Relaxed structures: Ba2IrAl

In Ba2IrAl, a fraction x of the Al atoms was replaced by Ga. Every composition used one cell of 16 atoms with 4 of these sites, and the atoms and the lattice relaxed.

Ba2IrAl (R3m), relaxed in HSE12s:
{"group": "R3m", "cell": {"a": 4.357, "c": 27.07}, "sites": [["Al", "3a", 0, 0, 0.7517], ["Ba", "3a", 0, 0, 0.0017], ["Ba", "3a", 0, 0, 0.1684], ["Ir", "3a", 0, 0, 0.418]]}

Ba8Ir4Al3Ga (R3m), relaxed in PBEsol:
{"group": "R3m", "cell": {"a": 8.726, "c": 25.698}, "sites": [["Al", "9b", 0.0009, 0.5005, 0.7517], ["Ba", "3a", 0, 0, 0.0009], ["Ba", "3a", 0, 0, 0.1692], ["Ba", "9b", 0.1676, 0.3352, 0.5021], ["Ba", "9b", 0.1678, 0.3356, 0.3347], ["Ga", "3a", 0, 0, 0.7519], ["Ir", "3a", 0, 0, 0.4179], ["Ir", "9b", 0.1677, 0.3353, 0.7512]]}

Ba8Ir4Al3Ga (R3m), relaxed in HSE12s:
{"group": "R3m", "cell": {"a": 8.756, "c": 26.908}, "sites": [["Al", "9b", 0.0014, 0.5007, 0.7516], ["Ba", "3a", 0, 0, 0.0021], ["Ba", "3a", 0, 0, 0.1678], ["Ba", "9b", 0.1672, 0.3345, 0.5008], ["Ba", "9b", 0.1675, 0.3349, 0.3359], ["Ga", "3a", 0, 0, 0.7518], ["Ir", "3a", 0, 0, 0.418], ["Ir", "9b", 0.1681, 0.3362, 0.7514]]}

Ba8Ir4Al3Ga (R3m), relaxed in HSE06:
{"group": "R3m", "cell": {"a": 8.791, "c": 26.864}, "sites": [["Al", "9b", 0.1674, 0.3348, 0.5817], ["Ba", "3a", 0, 0, 0.833], ["Ba", "3a", 0, 0, 0.9971], ["Ba", "9b", 0.0013, 0.5006, 0.8333], ["Ba", "9b", 0.0018, 0.5009, 0.9967], ["Ga", "3a", 0, 0, 0.2482], ["Ir", "3a", 0, 0, 0.5819], ["Ir", "9b", 0.0027, 0.5013, 0.5819]]}

Ba4Ir2AlGa (Pm), relaxed in r2SCAN:
{"group": "Pm", "cell": {"a": 7.617, "b": 4.391, "c": 9.315, "beta": 105.7}, "sites": [["Al", "1b", 0.7495, 0.5, 0.7453], ["Ba", "1a", 0.8353, 0, 0.4984], ["Ba", "1a", 0.9992, 0, 0.9917], ["Ba", "1b", 0.332, 0.5, 0.4999], ["Ba", "1b", 0.4938, 0.5, 0.9901], ["Ga", "1a", 0.2471, 0, 0.7447], ["Ir", "1a", 0.5844, 0, 0.746], ["Ir", "1b", 0.0791, 0.5, 0.7456]]}

Ba4Ir2AlGa (Pm), relaxed in PBEsol:
{"group": "Pm", "cell": {"a": 7.58, "b": 4.373, "c": 8.895, "beta": 106.44}, "sites": [["Al", "1b", 0.7492, 0.5, 0.7451], ["Ba", "1a", 0.0005, 0, 0.995], ["Ba", "1a", 0.8337, 0, 0.4948], ["Ba", "1b", 0.3304, 0.5, 0.4962], ["Ba", "1b", 0.4954, 0.5, 0.9937], ["Ga", "1a", 0.2473, 0, 0.7446], ["Ir", "1a", 0.5843, 0, 0.7463], ["Ir", "1b", 0.0797, 0.5, 0.7461]]}

Ba4Ir2AlGa (Pm), relaxed in HSE12s:
{"group": "Pm", "cell": {"a": 7.622, "b": 4.393, "c": 9.272, "beta": 105.81}, "sites": [["Al", "1b", 0.7497, 0.5, 0.7453], ["Ba", "1a", 0.8348, 0, 0.4992], ["Ba", "1a", 0.9984, 0, 0.991], ["Ba", "1b", 0.3327, 0.5, 0.5003], ["Ba", "1b", 0.4947, 0.5, 0.9897], ["Ga", "1a", 0.2469, 0, 0.7448], ["Ir", "1a", 0.585, 0, 0.7459], ["Ir", "1b", 0.0784, 0.5, 0.7458]]}

Ba4Ir2AlGa (Pm), relaxed in HSE06:
{"group": "Pm", "cell": {"a": 7.648, "b": 4.41, "c": 9.265, "beta": 105.88}, "sites": [["Al", "1b", 0.7498, 0.5, 0.7453], ["Ba", "1a", 0.8356, 0, 0.5016], ["Ba", "1a", 0.9977, 0, 0.9886], ["Ba", "1b", 0.3333, 0.5, 0.5027], ["Ba", "1b", 0.4937, 0.5, 0.9873], ["Ga", "1a", 0.2469, 0, 0.7448], ["Ir", "1a", 0.5848, 0, 0.7458], ["Ir", "1b", 0.0787, 0.5, 0.7457]]}

Ba8Ir4AlGa3 (R3m), relaxed in PBEsol:
{"group": "R3m", "cell": {"a": 8.77, "c": 25.498}, "sites": [["Al", "3a", 0, 0, 0.7484], ["Ba", "3a", 0, 0, 0.3328], ["Ba", "3a", 0, 0, 0.4972], ["Ba", "9b", 0.1676, 0.3352, 0.6657], ["Ba", "9b", 0.1678, 0.3357, 0.8309], ["Ga", "9b", 0.0008, 0.5004, 0.7482], ["Ir", "3a", 0, 0, 0.082], ["Ir", "9b", 0.1679, 0.3358, 0.4154]]}

Ba8Ir4AlGa3 (R3m), relaxed in HSE12s:
{"group": "R3m", "cell": {"a": 8.826, "c": 26.646}, "sites": [["Al", "3a", 0, 0, 0.2515], ["Ba", "3a", 0, 0, 0.5043], ["Ba", "3a", 0, 0, 0.6657], ["Ba", "9b", 0.0012, 0.5006, 0.6661], ["Ba", "9b", 0.0016, 0.5008, 0.5038], ["Ga", "9b", 0.1673, 0.3346, 0.585], ["Ir", "3a", 0, 0, 0.9181], ["Ir", "9b", 0.0036, 0.5018, 0.9181]]}

Ba8Ir4AlGa3 (R3m), relaxed in HSE06:
{"group": "R3m", "cell": {"a": 8.854, "c": 26.644}, "sites": [["Al", "3a", 0, 0, 0.2485], ["Ba", "3a", 0, 0, 0.835], ["Ba", "3a", 0, 0, 0.995], ["Ba", "9b", 0.1673, 0.3346, 0.168], ["Ba", "9b", 0.1675, 0.3351, 0.3288], ["Ga", "9b", 0.0013, 0.5007, 0.2483], ["Ir", "3a", 0, 0, 0.5818], ["Ir", "9b", 0.1683, 0.3367, 0.9152]]}

Ba2IrGa (R3m), relaxed in r2SCAN:
{"group": "R3m", "cell": {"a": 4.419, "c": 26.663}, "sites": [["Ba", "3a", 0, 0, 0.0044], ["Ba", "3a", 0, 0, 0.1656], ["Ga", "3a", 0, 0, 0.7517], ["Ir", "3a", 0, 0, 0.4181]]}

Ba2IrGa (R3m), relaxed in PBEsol:
{"group": "R3m", "cell": {"a": 4.395, "c": 25.409}, "sites": [["Ba", "3a", 0, 0, 0.8331], ["Ba", "3a", 0, 0, 0.9969], ["Ga", "3a", 0, 0, 0.2483], ["Ir", "3a", 0, 0, 0.582]]}

Ba2IrGa (R3m), relaxed in HSE12s:
{"group": "R3m", "cell": {"a": 4.427, "c": 26.549}, "sites": [["Ba", "3a", 0, 0, 0.0046], ["Ba", "3a", 0, 0, 0.1654], ["Ga", "3a", 0, 0, 0.7516], ["Ir", "3a", 0, 0, 0.4181]]}

Ba2IrGa (R3m), relaxed in HSE06:
{"group": "R3m", "cell": {"a": 4.439, "c": 26.543}, "sites": [["Ba", "3a", 0, 0, 0.8354], ["Ba", "3a", 0, 0, 0.9947], ["Ga", "3a", 0, 0, 0.2484], ["Ir", "3a", 0, 0, 0.5819]]}
